Relaxed structures: Sn3ZnO4

One point defect at a time was put into Sn3ZnO4: O vacancy (next to 4 Sn); Sn vacancy (site 1 of 2); Zn-on-Sn antisite (site 2 of 2). The perfect cell has 32 atoms. Its lattice was held, and the atoms relaxed.

A neutral O vacancy (next to 4 Sn) in Sn3ZnO4 (Pmm2), 32-atom cell, relaxed in PBE+D3(BJ):
{"group": "Fmm2", "cell": {"a": 15.247, "b": 15.541, "c": 9.406}, "sites": [["O", "4a", 0, 0, 0.2411], ["O", "8b", 0.25, 0.25, 0.2496], ["O", "8c", 0, 0.2482, 0.7507], ["O", "8d", 0.2492, 0, 0.2394], ["O", "16e", 0.1241, 0.1241, 0.2374], ["O", "16e", 0.1255, 0.1224, 0.7425], ["Sn", "8c", 0, 0.1191, 0.8642], ["Sn", "8c", 0, 0.1239, 0.3615], ["Sn", "8d", 0.1196, 0, 0.6197], ["Sn", "8d", 0.1252, 0, 0.1148], ["Sn", "16e", 0.2479, 0.1214, 0.3631], ["Zn", "16e", 0.1248, 0.2489, 0.686]]}

A neutral Sn vacancy (site 1 of 2) in Sn3ZnO4 (Pmm2), 32-atom cell, relaxed in PBE+D3(BJ):
31
Lattice="-7.6234 0 -4.7031 7.6234 0 -4.7031 0 -7.7707 -4.7031" pbc="T T T"
O 0 -3.967 -9.767
O -1.968 -5.799 -9.624
O 1.968 -5.799 -9.624
Zn -5.912 -7.657 -9.547
Zn 5.912 -7.657 -9.547
O 0 -7.717 -9.224
O 0 -0.16 -8.649
Sn 0 -5.709 -8.459
Sn -3.848 -5.647 -8.467
Sn 3.848 -5.647 -8.467
Sn 0 -2.23 -8.363
Sn -5.673 -3.834 -6.136
Sn 5.673 -3.834 -6.136
Sn -1.814 -3.928 -6.028
Sn 1.814 -3.928 -6.028
O -2.188 -5.828 -5.168
O 2.188 -5.828 -5.168
Zn -1.961 -0.003 -5.125
Zn 1.961 -0.003 -5.125
O -3.796 -3.779 -5.02
O 3.796 -3.779 -5.02
O 0 -3.839 -4.929
O -1.914 -1.954 -4.854
O 1.914 -1.954 -4.854
O -5.783 -1.978 -4.84
O 5.783 -1.978 -4.84
O -3.852 -0.039 -4.286
O 3.852 -0.039 -4.286
Sn -3.853 -2.08 -3.66
Sn 0 -2.093 -3.698
Sn 3.853 -2.08 -3.66

A neutral Zn-on-Sn antisite (site 2 of 2) in Sn3ZnO4 (Pmm2), 32-atom cell, relaxed in PBE+D3(BJ):
{"group": "Fmm2", "cell": {"a": 15.247, "b": 15.541, "c": 9.406}, "sites": [["O", "8c", 0, 0.1223, 0.6123], ["O", "8c", 0, 0.1249, 0.1159], ["O", "8d", 0.1257, 0, 0.6113], ["O", "8d", 0.1265, 0, 0.1179], ["O", "16e", 0.1251, 0.2485, 0.6231], ["O", "16e", 0.2499, 0.1239, 0.112], ["Sn", "4a", 0, 0, 0.4873], ["Sn", "8d", 0.2477, 0, 0.9878], ["Sn", "16e", 0.1256, 0.1216, 0.7349], ["Sn", "16e", 0.126, 0.1238, 0.237], ["Zn", "4a", 0, 0, 0.057], ["Zn", "8b", 0.25, 0.25, 0.0578], ["Zn", "8c", 0, 0.2495, 0.5607]]}
